Relaxed structures: WRe

The crystal structure of WRe at 16 GPa was changed from CsCl type to P3m1, Cmmm or CuPt type. The composition was held, and the atoms and the lattice relaxed at 16 GPa within each structure's symmetry.

WRe (P3m1), at 16 GPa, relaxed in PBE (GPAW):
{"group": "P3m1", "cell": {"a": 2.744, "c": 9.191}, "sites": [["Re", "1a", 0, 0, 0.0072], ["Re", "1b", "1/3", "2/3", 0.2413], ["W", "1a", 0, 0, 0.4948], ["W", "1c", "2/3", "1/3", 0.7568]]}

WRe (Cmmm), at 16 GPa, relaxed in PBE (GPAW):
{"group": "Cmmm", "cell": {"a": 3.099, "b": 4.397, "c": 4.37}, "sites": [["Re", "2c", 0, 0.5, 0.5], ["W", "2a", 0, 0, 0]]}

WRe (R-3m), at 16 GPa, relaxed in PBE (GPAW):
{"group": "R-3m", "cell": {"a": 2.766, "c": 13.528}, "sites": [["Re", "3a", 0, 0, 0], ["W", "3b", 0, 0, 0.5]]}
